Relaxed structures: Sn3SiO8

The Si and Sn atoms of Sn3SiO8 were arranged in different patterns on the sites that they share. All patterns used one cell of 24 atoms with 8 of these sites, and the atoms and the lattice relaxed.

Sn3SiO8 (Immm), relaxed in PBE (VASP):
{"group": "Immm", "cell": {"a": 6.209, "b": 6.636, "c": 6.657}, "sites": [["O", "4i", 0, 0, 0.2071], ["O", "4j", 0, 0.5, 0.301], ["O", "8n", 0.2192, 0.1815, 0.5], ["Si", "2c", 0, 0, 0.5], ["Sn", "2d", 0, 0.5, 0], ["Sn", "4e", 0.2496, 0.5, 0.5]]}

Sn3SiO8 (Cmmm), Pmmm order with 50% unlike pairs, relaxed in PBE (VASP):
{"group": "Cmmm", "cell": {"a": 6.606, "b": 6.622, "c": 6.229}, "sites": [["O", "4g", 0.1918, 0, 0], ["O", "4h", 0.2182, 0, 0.5], ["O", "8n", 0, 0.3173, 0.2784], ["Si", "2c", 0, 0.5, 0.5], ["Sn", "2b", 0, 0.5, 0], ["Sn", "4k", 0, 0, 0.2611]]}

Sn3SiO8 (Pmmm), Pmmm order with 0% unlike pairs, unstable to distortion according to a learned potential, relaxed in PBE (VASP):
{"group": "Pmmm", "cell": {"a": 3.121, "b": 6.588, "c": 6.707}, "sites": [["O", "2m", 0, 0.2825, 0], ["O", "2n", 0, 0.1951, 0.5], ["O", "2s", 0.5, 0, 0.1743], ["O", "2t", 0.5, 0.5, 0.3031], ["Si", "1a", 0, 0, 0], ["Sn", "1d", 0.5, 0, 0.5], ["Sn", "1f", 0.5, 0.5, 0], ["Sn", "1g", 0, 0.5, 0.5]]}
